Relaxed structures: InGaN2

In InGaN2, every N atom was replaced by P, As or Sb. Each began in the structure of InGaN2, and the atoms and the lattice relaxed within its symmetry.

InGaN2 (P-4m2), relaxed in RPBE (GPAW):
{"group": "P-4m2", "cell": {"a": 3.419, "c": 4.883}, "sites": [["Ga", "1c", 0.5, 0.5, 0.5], ["In", "1a", 0, 0, 0], ["N", "2g", 0, 0.5, 0.2752]]}

InGaN2 (P-4m2), relaxed in r2SCAN (GPAW):
{"group": "P-4m2", "cell": {"a": 3.354, "c": 4.801}, "sites": [["Ga", "1c", 0.5, 0.5, 0.5], ["In", "1a", 0, 0, 0], ["N", "2g", 0, 0.5, 0.2767]]}

InGaP2 (P-4m2), relaxed in RPBE (GPAW):
{"group": "P-4m2", "cell": {"a": 4.091, "c": 5.821}, "sites": [["Ga", "1c", 0.5, 0.5, 0.5], ["In", "1a", 0, 0, 0], ["P", "2g", 0, 0.5, 0.2685]]}

InGaP2 (P-4m2), relaxed in r2SCAN (GPAW):
{"group": "P-4m2", "cell": {"a": 4.013, "c": 5.721}, "sites": [["Ga", "1c", 0.5, 0.5, 0.5], ["In", "1a", 0, 0, 0], ["P", "2g", 0, 0.5, 0.2698]]}

InGaAs2 (P-4m2), relaxed in RPBE (GPAW):
{"group": "P-4m2", "cell": {"a": 4.26, "c": 6.056}, "sites": [["As", "2g", 0, 0.5, 0.2678], ["Ga", "1c", 0.5, 0.5, 0.5], ["In", "1a", 0, 0, 0]]}

InGaSb2 (P-4m2), relaxed in RPBE (GPAW):
{"group": "P-4m2", "cell": {"a": 4.585, "c": 6.506}, "sites": [["Ga", "1c", 0.5, 0.5, 0.5], ["In", "1a", 0, 0, 0], ["Sb", "2g", 0, 0.5, 0.2661]]}
